Crystal record: Au2Zn3Cu3 (Pmmm)

This crystal was built from AuCu3 (I4/mmm) by making a 1 + 1 superlattice of Cu and Zn (100) planes.

VASP relaxed the cell in r2SCAN, with PBE PAW potentials (Cu, Zn, Au), a 500 eV cutoff, Gaussian smearing of 0.1 eV. A copy was also relaxed with the machine-learned potential PET-OMat-S and BEEF-vdW (VASP).

Computing times, on virtual CPUs of a shared Intel Xeon server
Method | k-points | One run
r2SCAN (VASP) | 10×10×5 | not given
r2SCAN (GPAW) | 10×10×5 | 3.1 min on 8 CPUs
BEEF-vdW (VASP) | 10×10×5 | not given
LAK (VASP) | 10×10×5 | not given
PET-OMat-S | n/a | under 1 s on 1 CPU
One run is the wall time to compute the 8-atom cell from scratch, at fixed geometry with those k-points, plus any analysis of its bands, orbitals and charges, which differs between methods.

BEEF-vdW is a GGA with nonlocal correlation for dispersion forces, fitted with surface chemistry in mind. The density of states is a broadened average over interpolated bands, and can be 20% or more from the value at the Fermi level itself.

The crystal is orthorhombic (Pmmm). Its primitive cell in extended XYZ format, in Å:
8
Lattice="0 0 3.6682 3.8917 0 0 0 7.7667 0" pbc="T T T"
Zn 0 0 0
Zn 1.946 5.751 0
Zn 1.946 2.016 0
Cu 1.946 3.883 1.834
Cu 0 1.934 1.834
Cu 0 5.833 1.834
Au 0 3.883 0
Au 1.946 0 1.834

Method | Formation energy (eV/atom) | Volume per atom (Å³) | Bulk modulus (GPa) | Density of states within 0.4 eV of E_F (states/eV per atom)
r2SCAN | −0.145 | 13.86 | n/a | 0.28
PET-OMat-S | −0.145 | 14.31 | 119 | n/a
BEEF-vdW | −0.114 | 14.83 | n/a | 0.30

It has no band gap in r2SCAN.

At 0 K, PET-OMat-S finds no imaginary vibration in a supercell of 32 atoms.